Relaxed structures: RhCo

The Co and Rh atoms of RhCo were arranged in different patterns on the sites that they share. All patterns used one cell of 8 atoms, and the atoms and the lattice relaxed.

RhCo (R-3m), spin-polarized, not the ground state, relaxed in LDA (VASP):
{"group": "R-3m", "cell": {"a": 2.579, "c": 12.266}, "sites": [["Co", "3b", 0, 0, 0.5], ["Rh", "3a", 0, 0, 0]]}

RhCo (P4/mmm), relaxed in LDA (VASP) (doubtful):
{"group": "P4/mmm", "cell": {"a": 2.562, "c": 3.513}, "sites": [["Co", "1d", 0.5, 0.5, 0.5], ["Rh", "1a", 0, 0, 0]]}

RhCo (Imma), relaxed in LDA (VASP) (doubtful):
{"group": "Imma", "cell": {"a": 5.095, "b": 7.218, "c": 5.042}, "sites": [["Co", "4b", 0, 0, 0.5], ["Co", "4c", 0.25, 0.25, 0.25], ["Rh", "4a", 0, 0, 0], ["Rh", "4d", 0.25, 0.25, 0.75]]}

RhCo (Fd-3m), spin-polarized, relaxed in LDA (VASP):
{"group": "Fd-3m", "origin": 2, "cell": {"a": 7.248}, "sites": [["Co", "16c", 0, 0, 0], ["Rh", "16d", 0, 0, 0.5]]}
